Relaxed structures: SrCuO2

In SrCuO2, one Cu atom in 8 was replaced by Fe or In. All runs used one cell of 32 atoms, in which the atoms and the lattice relaxed.

SrCuO2 (Cmcm), relaxed in r2SCAN+rVV10:
{"group": "Cmcm", "cell": {"a": 3.563, "b": 16.101, "c": 3.918}, "sites": [["Cu", "4c", 0, 0.4387, 0.75], ["O", "4c", 0, 0.3213, 0.75], ["O", "4c", 0, 0.4444, 0.25], ["Sr", "4c", 0, 0.1676, 0.75]]}

SrCuO2 (Cmcm), relaxed in HSE06:
{"group": "Cmcm", "cell": {"a": 3.605, "b": 16.079, "c": 3.952}, "sites": [["Cu", "4c", 0, 0.439, 0.75], ["O", "4c", 0, 0.3216, 0.75], ["O", "4c", 0, 0.4439, 0.25], ["Sr", "4c", 0, 0.1677, 0.75]]}

Fe substituting for Cu in SrCuO2 (Cmcm), 1 in 8, spin-polarized, relaxed in r2SCAN:
32
Lattice="0 0 -7.893 -7.1934 0.0001 -3.9465 -1.7985 8.0773 3.9465" pbc="T T T"
O -5.39 0.904 -8.88
Sr -7.203 2.689 -8.88
Cu -5.391 0.997 -6.906
Cu -1.803 1.004 -6.892
O -5.392 2.893 -6.9
O -1.803 2.907 -6.898
Sr -5.415 5.356 -6.94
O -7.189 7.187 -6.906
O -5.393 0.902 -4.933
O -1.809 0.88 -4.933
Sr -7.19 2.696 -4.933
Sr -3.592 2.689 -4.933
O -7.188 5.183 -4.933
O -3.599 5.251 -4.933
Cu -7.17 7.088 -4.933
Fe -3.6 7.086 -4.933
O -3.6 7.176 -3.083
Cu -5.391 0.997 -2.96
Cu -1.803 1.004 -2.974
O -5.392 2.893 -2.966
O -1.803 2.907 -2.968
O -7.189 7.187 -2.96
Sr -5.415 5.356 -2.927
Sr -1.778 5.363 -2.927
O -1.796 0.883 -0.987
Sr -3.596 2.701 -0.987
O -7.196 5.183 -0.987
O -3.599 5.178 -0.987
Cu -7.206 7.087 -0.987
Cu -3.604 7.071 -0.987
Sr -1.778 5.363 0.954
O -3.6 7.176 1.11

Fe substituting for Cu in SrCuO2 (Cmcm), 1 in 8, spin-polarized, relaxed in PBEsol:
32
Lattice="0 0 -7.8865 -7.1603 0.0003 -3.9432 -1.7904 7.9893 3.9432" pbc="T T T"
O -5.369 0.897 -8.872
Sr -7.169 2.66 -8.872
Cu -5.368 0.992 -6.901
Cu -1.792 0.998 -6.891
O -5.366 2.875 -6.893
O -1.795 2.877 -6.889
Sr -5.393 5.314 -6.939
O -7.159 7.102 -6.9
O -5.368 0.894 -4.929
O -1.801 0.861 -4.929
Sr -7.15 2.67 -4.929
Sr -3.578 2.653 -4.929
O -7.158 5.114 -4.929
O -3.581 5.182 -4.929
Cu -7.137 7.004 -4.929
Fe -3.58 6.983 -4.929
O -3.58 7.118 -3.122
Cu -5.368 0.992 -2.957
Cu -1.792 0.998 -2.967
O -5.366 2.875 -2.965
O -1.795 2.877 -2.969
O -7.159 7.102 -2.958
Sr -5.393 5.314 -2.919
Sr -1.768 5.317 -2.92
O -1.785 0.872 -0.986
Sr -3.584 2.67 -0.986
O -7.164 5.113 -0.986
O -3.581 5.101 -0.986
Cu -7.181 7.002 -0.986
Cu -3.585 6.969 -0.986
Sr -1.768 5.317 0.949
O -3.58 7.118 1.151

Fe substituting for Cu in SrCuO2 (Cmcm), 1 in 8, spin-polarized, relaxed in r2SCAN+rVV10:
32
Lattice="0 0 -7.8648 -7.1236 0.0002 -3.9324 -1.7811 8.0696 3.9324" pbc="T T T"
O -5.338 0.902 -8.848
Sr -7.133 2.689 -8.848
Cu -5.338 0.996 -6.882
Cu -1.786 1.003 -6.867
O -5.339 2.891 -6.876
O -1.785 2.906 -6.874
Sr -5.362 5.347 -6.915
O -7.119 7.181 -6.881
O -5.34 0.901 -4.916
O -1.792 0.88 -4.916
Sr -7.121 2.696 -4.916
Sr -3.558 2.692 -4.916
O -7.114 5.176 -4.916
O -3.564 5.246 -4.915
Cu -7.099 7.081 -4.916
Fe -3.565 7.081 -4.916
O -3.565 7.169 -3.066
Cu -1.786 1.003 -2.964
O -5.339 2.891 -2.955
O -1.785 2.906 -2.957
Cu -5.338 0.996 -2.949
Sr -5.362 5.347 -2.916
Sr -1.762 5.355 -2.917
O -7.119 7.181 -2.95
O -1.779 0.882 -0.983
Sr -3.56 2.701 -0.983
O -7.129 5.177 -0.983
O -3.564 5.172 -0.983
Cu -7.137 7.08 -0.983
Cu -3.569 7.065 -0.983
Sr -1.762 5.355 0.951
O -3.565 7.169 1.1

In substituting for Cu in SrCuO2 (Cmcm), 1 in 8, relaxed in r2SCAN:
32
Lattice="0 0 -7.992 -7.1158 -0.167 -3.996 -1.589 8.1062 3.996" pbc="T T T"
O -5.071 0.681 -8.98
Sr -7.023 2.521 -8.98
Sr -5.286 5.177 -7.082
O -6.99 7.061 -7.083
Cu -5.231 0.839 -6.983
Cu -1.67 1.036 -6.958
O -5.211 2.738 -7.014
O -1.627 2.934 -6.953
O -5.274 0.753 -4.984
O -1.659 0.897 -4.984
Sr -7.015 2.581 -4.984
Sr -3.474 2.633 -4.984
O -7.019 5.062 -4.984
O -3.532 5.118 -4.984
Cu -6.819 6.924 -4.984
In -4.059 7.186 -4.984
Cu -5.231 0.839 -2.985
Cu -1.67 1.036 -3.01
O -5.211 2.738 -2.954
O -1.627 2.934 -3.016
Sr -1.707 5.417 -2.98
Sr -5.286 5.177 -2.886
O -6.99 7.061 -2.886
O -3.563 7.248 -2.938
O -1.648 0.996 -0.988
Sr -3.45 2.677 -0.988
O -7.062 5.063 -0.988
O -3.503 5.133 -0.988
Cu -7.004 6.973 -0.988
Cu -3.52 7.072 -0.988
Sr -1.707 5.417 1.004
O -3.563 7.248 0.962

In substituting for Cu in SrCuO2 (Cmcm), 1 in 8, relaxed in PBEsol:
32
Lattice="0 0 -7.948 -7.0798 -0.1645 -3.974 -1.5826 8.0556 3.974" pbc="T T T"
O -5.056 0.685 -8.931
Sr -6.991 2.51 -8.931
O -5.186 2.731 -6.974
Sr -5.259 5.142 -7.043
O -6.947 7.016 -7.025
Cu -5.208 0.842 -6.945
Cu -1.659 1.036 -6.923
O -1.621 2.925 -6.912
O -5.247 0.752 -4.957
O -1.652 0.887 -4.957
Sr -6.98 2.569 -4.957
Sr -3.458 2.614 -4.957
O -6.993 5.018 -4.957
O -3.511 5.075 -4.957
Cu -6.799 6.874 -4.957
In -4.068 7.144 -4.957
Cu -5.208 0.842 -2.968
Cu -1.659 1.036 -2.99
O -1.621 2.925 -3.001
Sr -1.699 5.382 -2.971
O -5.186 2.731 -2.939
Sr -5.259 5.142 -2.87
O -6.947 7.016 -2.888
O -3.533 7.204 -2.912
O -1.637 0.999 -0.983
Sr -3.436 2.662 -0.983
O -7.022 5.019 -0.983
O -3.485 5.094 -0.983
Cu -6.957 6.923 -0.983
Cu -3.504 7.02 -0.983
O -3.533 7.204 0.947
Sr -1.699 5.382 1.006

In substituting for Cu in SrCuO2 (Cmcm), 1 in 8, relaxed in r2SCAN+rVV10 (doubtful: this method may have relaxed the cell to another structure than the given one):
32
Lattice="0 0 -7.9094 -7.0418 -0.3501 -3.9547 -1.3627 8.052 3.9547" pbc="T T T"
O -4.578 0.395 -8.887
Sr -6.839 2.346 -8.887
O -5.022 2.581 -6.963
Sr -5.128 5.02 -6.997
Cu -5.025 0.675 -6.9
Cu -1.536 0.984 -6.889
O -1.5 2.894 -6.872
O -6.791 6.87 -6.935
O -5.124 0.607 -4.933
O -1.516 0.852 -4.933
Sr -6.854 2.385 -4.933
Sr -3.344 2.552 -4.933
O -6.992 4.828 -4.933
O -3.548 5.085 -4.933
Cu -6.736 6.69 -4.933
In -3.993 7.207 -4.933
Cu -5.025 0.675 -2.965
Cu -1.536 0.984 -2.977
O -1.5 2.894 -2.994
Sr -1.601 5.385 -2.962
O -5.022 2.581 -2.903
Sr -5.128 5.02 -2.869
O -6.791 6.87 -2.93
O -3.398 7.184 -2.91
O -1.488 0.918 -0.978
Sr -3.277 2.619 -0.978
O -6.937 4.862 -0.978
O -3.428 5.05 -0.978
Cu -6.815 6.785 -0.978
Cu -3.418 7 -0.978
Sr -1.601 5.385 1.006
O -3.398 7.184 0.954

In substituting for Cu in SrCuO2 (Cmcm), 1 in 8, relaxed in HSE06:
32
Lattice="0 0 -8.1532 -7.1455 -0.1221 -4.0766 -1.6453 8.0385 4.0766" pbc="T T T"
O -5.16 0.712 -9.161
Sr -7.084 2.546 -9.161
O -7.099 7.028 -7.35
O -5.25 2.73 -7.153
Sr -5.324 5.186 -7.235
Cu -5.295 0.847 -7.126
Cu -1.714 1.036 -7.082
O -1.628 2.913 -7.065
O -5.338 0.775 -5.085
O -1.687 0.928 -5.085
Sr -7.067 2.618 -5.085
Sr -3.501 2.634 -5.085
O -7.012 5.066 -5.085
O -3.514 5.071 -5.085
Cu -6.842 6.905 -5.085
In -4.011 7.122 -5.085
Cu -1.714 1.036 -3.087
O -1.628 2.913 -3.104
O -3.661 7.205 -3.07
Cu -5.295 0.847 -3.043
O -5.25 2.73 -3.016
Sr -1.764 5.37 -3.002
Sr -5.324 5.186 -2.935
O -7.099 7.028 -2.819
O -1.677 1.049 -1.008
Sr -3.515 2.644 -1.008
O -3.514 5.049 -1.008
O -7.087 5.107 -1.008
Cu -7.089 6.962 -1.008
Cu -3.511 6.992 -1.008
Sr -1.764 5.37 0.985
O -3.661 7.205 1.053
